Relaxed structures: MnFeTi2O6

In MnFeTi2O6, every Fe atom was replaced by Cr, Co or Ni. Each began in the structure of MnFeTi2O6, and the atoms and the lattice relaxed within its symmetry.

MnFeTi2O6 (R3), spin-polarized, not the ground state, relaxed in PBEsol (VASP):
{"group": "R3", "cell": {"a": 5.094, "c": 13.778}, "sites": [["Fe", "3a", 0, 0, 0.2203], ["Mn", "3a", 0, 0, 0.7271], ["O", "9b", 0.0109, 0.3698, 0.2802], ["O", "9b", 0.0132, 0.632, 0.781], ["Ti", "3a", 0, 0, 0.0106], ["Ti", "3a", 0, 0, 0.5124]]}

MnNiTi2O6 (R3), spin-polarized, not the ground state, relaxed in PBEsol (VASP):
{"group": "R3", "cell": {"a": 5.052, "c": 13.81}, "sites": [["Mn", "3a", 0, 0, 0.7257], ["Ni", "3a", 0, 0, 0.2149], ["O", "9b", 0.0113, 0.3666, 0.2813], ["O", "9b", 0.0144, 0.6352, 0.7824], ["Ti", "3a", 0, 0, 0.0085], ["Ti", "3a", 0, 0, 0.5136]]}
